Relaxed structures: Tl2HgSnTe4

Films of Tl2HgSnTe4 with (100) faces were cut to different thicknesses. Each has the bulk's composition, and bare surfaces. The in-plane lattice was held at the bulk's, and all atoms relaxed.

Tl2HgSnTe4 (I-42m), relaxed in HSE06:
{"group": "I-42m", "cell": {"a": 8.624, "c": 7.286}, "sites": [["Hg", "2a", 0, 0, 0], ["Sn", "2b", 0, 0, 0.5], ["Te", "8i", 0.1774, 0.1774, 0.7382], ["Tl", "4c", 0, 0.5, 0]]}

The (100) surface of Tl2HgSnTe4 (I-42m), 4.2 Å film, relaxed in HSE06:
8
Lattice="8.6229 0 0 0 7.2919 0 0 0 16.1252" pbc="T T F"
Te 2.72 1.727 6.593
Te 5.903 5.565 6.593
Tl 0 0 8.063
Sn 4.311 0 8.063
Tl 0 3.646 8.063
Hg 4.311 3.646 8.063
Te 5.903 1.727 9.532
Te 2.72 5.565 9.532

The (100) surface of Tl2HgSnTe4 (I-42m), 4.2 Å film, relaxed in PBEsol:
8
Lattice="8.3844 0 0 0 7.0944 0 0 0 16.1252" pbc="T T F"
Te 2.598 1.694 6.548
Te 5.786 5.4 6.548
Tl 0 0 8.063
Sn 4.192 0 8.063
Tl 0 3.547 8.063
Hg 4.192 3.547 8.063
Te 5.786 1.694 9.577
Te 2.598 5.4 9.577

The (100) surface of Tl2HgSnTe4 (I-42m), 4.2 Å film, relaxed in r2SCAN:
8
Lattice="8.6246 0 0 0 7.2931 0 0 0 16.1252" pbc="T T F"
Te 2.707 1.727 6.586
Te 5.918 5.566 6.586
Tl 0 0 8.063
Sn 4.312 0 8.063
Tl 0 3.647 8.063
Hg 4.312 3.647 8.063
Te 5.918 1.727 9.54
Te 2.707 5.566 9.54

The (100) surface of Tl2HgSnTe4 (I-42m), 8.4 Å film, relaxed in HSE06:
16
Lattice="8.6229 0 0 0 7.2919 0 0 0 20.3177" pbc="T T F"
Te 2.698 1.673 6.443
Te 5.924 5.619 6.443
Hg 4.311 3.646 7.528
Sn 4.311 0 7.914
Tl 0 3.646 8.284
Tl 0 0 8.436
Te 5.797 1.758 9.467
Te 2.826 5.534 9.467
Te 1.486 1.888 10.851
Te 7.137 5.404 10.851
Tl 4.311 3.646 11.882
Tl 4.311 0 12.034
Sn 0 3.646 12.403
Hg 0 0 12.79
Te 7.01 1.973 13.874
Te 1.613 5.319 13.874

The (100) surface of Tl2HgSnTe4 (I-42m), 8.4 Å film, relaxed in PBEsol:
16
Lattice="8.3844 0 0 0 7.0944 0 0 0 20.3177" pbc="T T F"
Te 2.575 1.666 6.514
Te 5.81 5.428 6.514
Hg 4.192 3.547 7.806
Sn 4.192 0 8.002
Tl 0 3.547 8.223
Tl 0 0 8.299
Te 5.714 1.735 9.596
Te 2.67 5.36 9.596
Te 1.522 1.813 10.722
Te 6.863 5.282 10.722
Tl 4.192 3.547 12.019
Tl 4.192 0 12.095
Sn 0 3.547 12.316
Hg 0 0 12.512
Te 6.767 1.881 13.804
Te 1.618 5.214 13.804

The (100) surface of Tl2HgSnTe4 (I-42m), 8.4 Å film, relaxed in r2SCAN:
16
Lattice="8.6246 0 0 0 7.2931 0 0 0 20.3177" pbc="T T F"
Te 2.686 1.674 6.438
Te 5.938 5.619 6.438
Hg 4.312 3.647 7.527
Sn 4.312 0 7.917
Tl 0 3.647 8.278
Tl 0 0 8.425
Te 5.808 1.762 9.476
Te 2.816 5.531 9.476
Te 1.496 1.884 10.842
Te 7.129 5.409 10.842
Tl 4.312 3.647 11.893
Tl 4.312 0 12.04
Sn 0 3.647 12.401
Hg 0 0 12.791
Te 6.999 1.973 13.88
Te 1.626 5.32 13.88

The (100) surface of Tl2HgSnTe4 (I-42m), 12.6 Å film, relaxed in HSE06:
24
Lattice="8.6229 0 0 0 7.2919 0 0 0 24.5102" pbc="T T F"
Te 2.732 1.683 6.437
Te 5.891 5.609 6.437
Hg 4.311 3.646 7.659
Sn 4.311 0 7.937
Tl 0 3.646 8.127
Tl 0 0 8.23
Te 5.82 1.766 9.467
Te 2.802 5.526 9.467
Te 1.529 1.914 10.718
Te 7.094 5.378 10.718
Hg 0 0 12.255
Tl 4.311 0 12.255
Sn 0 3.646 12.255
Tl 4.311 3.646 12.255
Te 7.094 1.914 13.792
Te 1.529 5.378 13.792
Te 2.802 1.766 15.043
Te 5.82 5.526 15.043
Tl 0 0 16.28
Tl 0 3.646 16.383
Sn 4.311 0 16.573
Hg 4.311 3.646 16.851
Te 5.891 1.683 18.073
Te 2.732 5.609 18.073

The (100) surface of Tl2HgSnTe4 (I-42m), 12.6 Å film, relaxed in PBEsol:
24
Lattice="8.3844 0 0 0 7.0944 0 0 0 24.5102" pbc="T T F"
Te 2.597 1.652 6.534
Te 5.787 5.442 6.534
Hg 4.192 3.547 7.838
Sn 4.192 0 8.063
Tl 0 3.547 8.174
Tl 0 0 8.272
Te 5.732 1.757 9.613
Te 2.653 5.337 9.613
Te 1.557 1.837 10.677
Te 6.827 5.258 10.677
Hg 0 0 12.255
Tl 4.192 0 12.255
Sn 0 3.547 12.255
Tl 4.192 3.547 12.255
Te 6.827 1.837 13.834
Te 1.557 5.258 13.834
Te 2.653 1.757 14.898
Te 5.732 5.337 14.898
Tl 0 0 16.239
Tl 0 3.547 16.337
Sn 4.192 0 16.447
Hg 4.192 3.547 16.672
Te 5.787 1.652 17.977
Te 2.597 5.442 17.977

The (100) surface of Tl2HgSnTe4 (I-42m), 12.6 Å film, relaxed in r2SCAN:
24
Lattice="8.6246 0 0 0 7.2931 0 0 0 24.5102" pbc="T T F"
Te 2.722 1.683 6.423
Te 5.903 5.61 6.423
Hg 4.312 3.647 7.652
Sn 4.312 0 7.932
Tl 0 3.647 8.122
Tl 0 0 8.228
Te 5.831 1.769 9.471
Te 2.793 5.524 9.471
Te 1.541 1.914 10.707
Te 7.084 5.379 10.707
Hg 0 0 12.255
Tl 4.312 0 12.255
Sn 0 3.647 12.255
Tl 4.312 3.647 12.255
Te 7.084 1.914 13.804
Te 1.541 5.379 13.804
Te 2.793 1.769 15.04
Te 5.831 5.524 15.04
Tl 0 0 16.282
Tl 0 3.647 16.388
Sn 4.312 0 16.579
Hg 4.312 3.647 16.858
Te 5.903 1.683 18.087
Te 2.722 5.61 18.087

The (100) surface of Tl2HgSnTe4 (I-42m), 16.8 Å film, relaxed in HSE06:
32
Lattice="8.6229 0 0 0 7.2919 0 0 0 28.7028" pbc="T T F"
Te 2.722 1.677 6.369
Te 5.901 5.614 6.369
Hg 4.311 3.646 7.551
Sn 4.311 0 7.864
Tl 0 3.646 8.088
Tl 0 0 8.202
Te 5.819 1.769 9.389
Te 2.804 5.523 9.389
Te 1.506 1.909 10.685
Te 7.117 5.383 10.685
Tl 4.311 3.646 12.029
Tl 4.311 0 12.154
Sn 0 3.646 12.241
Hg 0 0 12.3
Te 7.076 1.916 13.753
Te 1.547 5.376 13.753
Te 2.764 1.73 14.95
Te 5.859 5.562 14.95
Hg 4.311 3.646 16.403
Sn 4.311 0 16.462
Tl 0 3.646 16.549
Tl 0 0 16.674
Te 5.817 1.737 18.018
Te 2.806 5.555 18.018
Te 1.508 1.877 19.313
Te 7.115 5.415 19.313
Tl 4.311 3.646 20.501
Tl 4.311 0 20.614
Sn 0 3.646 20.838
Hg 0 0 21.152
Te 7.033 1.969 22.334
Te 1.59 5.323 22.334

The (100) surface of Tl2HgSnTe4 (I-42m), 16.8 Å film, relaxed in PBEsol:
32
Lattice="8.3844 0 0 0 7.0944 0 0 0 28.7028" pbc="T T F"
Te 2.589 1.652 6.537
Te 5.795 5.443 6.537
Hg 4.192 3.547 7.832
Sn 4.192 0 8.06
Tl 0 3.547 8.185
Tl 0 0 8.286
Te 5.728 1.759 9.61
Te 2.656 5.336 9.61
Te 1.544 1.846 10.696
Te 6.841 5.248 10.696
Tl 4.192 0 12.222
Tl 4.192 3.547 12.24
Hg 0 0 12.282
Sn 0 3.547 12.299
Te 6.81 1.82 13.838
Te 1.574 5.274 13.838
Te 2.618 1.727 14.865
Te 5.766 5.368 14.865
Sn 4.192 0 16.404
Hg 4.192 3.547 16.421
Tl 0 0 16.463
Tl 0 3.547 16.48
Te 5.736 1.701 18.007
Te 2.648 5.393 18.007
Te 1.536 1.788 19.092
Te 6.848 5.306 19.092
Tl 4.192 3.547 20.417
Tl 4.192 0 20.518
Sn 0 3.547 20.643
Hg 0 0 20.871
Te 6.782 1.895 22.165
Te 1.603 5.199 22.165

The (100) surface of Tl2HgSnTe4 (I-42m), 16.8 Å film, relaxed in r2SCAN:
32
Lattice="8.6246 0 0 0 7.2931 0 0 0 28.7028" pbc="T T F"
Te 2.712 1.679 6.36
Te 5.913 5.614 6.36
Hg 4.312 3.647 7.556
Sn 4.312 0 7.862
Tl 0 3.647 8.083
Tl 0 0 8.195
Te 5.83 1.772 9.397
Te 2.794 5.521 9.397
Te 1.519 1.911 10.673
Te 7.106 5.382 10.673
Tl 4.312 0 12.147
Tl 4.312 3.647 12.064
Sn 0 3.647 12.242
Hg 0 0 12.289
Te 7.066 1.912 13.764
Te 1.558 5.381 13.764
Te 2.754 1.734 14.939
Te 5.87 5.559 14.939
Hg 4.312 3.647 16.414
Sn 4.312 0 16.46
Tl 0 0 16.639
Tl 0 3.647 16.556
Te 5.831 1.736 18.03
Te 2.794 5.558 18.03
Te 1.518 1.874 19.306
Te 7.107 5.419 19.306
Tl 4.312 3.647 20.507
Tl 4.312 0 20.619
Sn 0 3.647 20.84
Hg 0 0 21.147
Te 7.024 1.968 22.343
Te 1.6 5.325 22.343
